Relaxed structures: LiMnIrO6

Films of LiMnIrO6 with (11-20) faces were cut to different thicknesses. Each has the bulk's composition, and bare surfaces. The in-plane lattice was held at the bulk's, and all atoms relaxed.

The (11-20) surface of LiMnIrO6 (P312), 5.0 Å film, spin-polarized, relaxed in r2SCAN:
18
Lattice="4.4614 0 0 0 8.6156 0 0 0 17.3846" pbc="T T F"
O 2.057 5.561 5.693
O 3.216 7.899 6.687
O 3.017 1.837 6.997
Ir 2.189 6.358 7.203
O 1.122 7.772 7.745
Mn 2.476 0.513 7.766
Li 4.431 3.022 7.971
O 1.209 4.702 8.104
O 3.305 5.904 8.57
O 1.157 1.596 8.814
O 3.252 0.394 9.28
Li 0.031 7.33 9.414
O 3.34 3.464 9.639
Mn 1.986 4.821 9.618
Ir 2.272 2.05 10.182
O 1.445 6.144 10.387
O 1.245 3.592 10.697
O 2.404 1.254 11.692

The (11-20) surface of LiMnIrO6 (P312), 5.0 Å film, spin-polarized, relaxed in PBEsol (doubtful):
18
Lattice="4.4226 0 0 0 8.6321 0 0 0 17.3846" pbc="T T F"
O 1.909 5.622 5.702
O 3.172 7.92 6.744
O 3 1.838 7.016
Ir 2.164 6.373 7.23
Mn 2.448 0.531 7.801
O 1.102 7.79 7.787
Li 4.401 3.032 7.944
O 1.212 4.686 8.065
O 3.31 5.86 8.558
O 1.113 1.544 8.826
O 3.211 0.37 9.32
Li 0.022 7.348 9.441
O 3.321 3.474 9.598
Mn 1.974 4.847 9.584
Ir 2.259 2.057 10.155
O 1.423 6.154 10.368
O 1.251 3.604 10.641
O 2.513 1.306 11.683

The (11-20) surface of LiMnIrO6 (P312), 7.5 Å film, spin-polarized, relaxed in r2SCAN (doubtful):
27
Lattice="4.4614 0 0 0 8.6156 0 0 0 19.8765" pbc="T T F"
O 2.404 5.553 6.087
O 3.704 1.917 6.652
O 2.768 7.992 6.653
Mn 2.837 0.853 7.45
Ir 1.992 6.358 7.548
Li 0.196 3.209 7.873
O 0.693 7.416 7.971
O 1.424 1.632 8.143
O 1.221 4.805 8.364
O 3.148 6.111 8.978
O 3.376 0.487 9.074
O 3.263 3.327 9.259
Ir 2.231 1.848 9.938
Mn 2.231 4.69 9.938
Li 0 7.613 9.938
O 1.198 3.327 10.618
O 1.085 0.487 10.802
O 1.313 6.111 10.898
O 3.24 4.805 11.512
O 3.038 1.632 11.734
O 3.768 7.416 11.906
Li 4.266 3.209 12.004
Ir 2.47 6.358 12.329
Mn 1.625 0.853 12.426
O 0.758 1.917 13.224
O 1.693 7.992 13.224
O 2.058 5.553 13.79

The (11-20) surface of LiMnIrO6 (P312), 7.5 Å film, spin-polarized, relaxed in PBEsol:
27
Lattice="4.4226 0 0 0 8.6321 0 0 0 19.8765" pbc="T T F"
O 2.381 5.588 6.075
O 3.713 1.91 6.694
O 2.734 8.031 6.673
Mn 2.831 0.848 7.477
Ir 1.963 6.372 7.552
Li 0.201 3.241 7.912
O 0.672 7.449 7.986
O 1.426 1.643 8.122
O 1.193 4.838 8.382
O 3.123 6.097 8.978
O 3.349 0.46 9.075
O 3.242 3.34 9.278
Ir 2.211 1.837 9.938
Mn 2.211 4.677 9.938
Li 0 7.545 9.938
O 1.181 3.34 10.598
O 1.074 0.46 10.802
O 1.3 6.097 10.898
O 3.23 4.838 11.495
O 2.996 1.643 11.755
O 3.751 7.449 11.891
Li 4.222 3.241 11.964
Ir 2.46 6.372 12.324
Mn 1.592 0.848 12.399
O 0.71 1.91 13.182
O 1.689 8.031 13.204
O 2.042 5.588 13.802

The (11-20) surface of LiMnIrO6 (P312), 10.0 Å film, spin-polarized, relaxed in r2SCAN:
36
Lattice="4.4614 0 0 0 8.6156 0 0 0 22.3684" pbc="T T F"
O 2.48 5.605 6.061
O 3.709 1.973 6.618
O 2.753 8.043 6.69
Mn 2.87 0.917 7.455
Ir 2.005 6.376 7.525
Li 0.244 3.196 7.863
O 0.645 7.358 7.908
O 1.493 1.684 8.21
O 1.298 4.758 8.288
O 3.113 6.164 9
O 3.524 0.611 9.057
O 3.337 3.359 9.285
Mn 2.204 4.731 9.91
Ir 2.358 1.888 10.016
Li 4.416 7.657 10.07
O 1.225 3.3 10.623
O 1.137 6.081 10.729
O 1.316 0.514 10.803
O 3.325 1.773 11.639
O 3.146 4.822 11.566
O 3.237 7.608 11.746
Li 0.046 3.349 12.298
Ir 2.104 6.195 12.352
Mn 2.257 0.423 12.459
O 1.124 7.666 13.083
O 0.938 4.919 13.312
O 1.349 1.856 13.368
O 3.164 0.45 14.081
O 2.969 5.992 14.158
O 3.817 3.05 14.461
Li 4.218 7.503 14.506
Ir 2.457 2.068 14.844
Mn 1.592 5.225 14.913
O 1.709 3.735 15.678
O 0.753 6.281 15.751
O 1.982 1.298 16.308

The (11-20) surface of LiMnIrO6 (P312), 10.0 Å film, spin-polarized, relaxed in PBEsol (doubtful):
36
Lattice="4.4226 0 0 0 8.6321 0 0 0 22.3684" pbc="T T F"
O 2.45 5.649 6.031
O 3.723 1.971 6.651
O 2.726 8.077 6.663
Mn 2.877 0.891 7.452
Ir 1.957 6.383 7.508
Li 0.243 3.217 7.923
O 0.663 7.435 7.959
O 1.49 1.613 8.181
O 1.23 4.827 8.29
O 3.112 6.133 8.933
O 3.474 0.595 9.044
O 3.273 3.393 9.275
Mn 2.197 4.717 9.91
Ir 2.317 1.884 10.008
Li 4.414 7.657 10.137
O 1.174 3.319 10.52
O 1.175 6.051 10.717
O 1.279 0.542 10.898
O 3.144 4.858 11.47
O 3.248 1.735 11.652
O 3.249 7.636 11.848
Li 0.009 3.341 12.232
Ir 2.106 6.2 12.361
Mn 2.226 0.401 12.459
O 1.149 7.709 13.094
O 0.949 4.911 13.325
O 1.311 1.817 13.436
O 3.193 0.511 14.078
O 2.933 5.929 14.187
O 3.76 3.119 14.409
Li 4.18 7.533 14.445
Ir 2.466 2.067 14.861
Mn 1.546 5.207 14.917
O 1.697 3.761 15.705
O 0.7 6.287 15.717
O 1.973 1.332 16.338
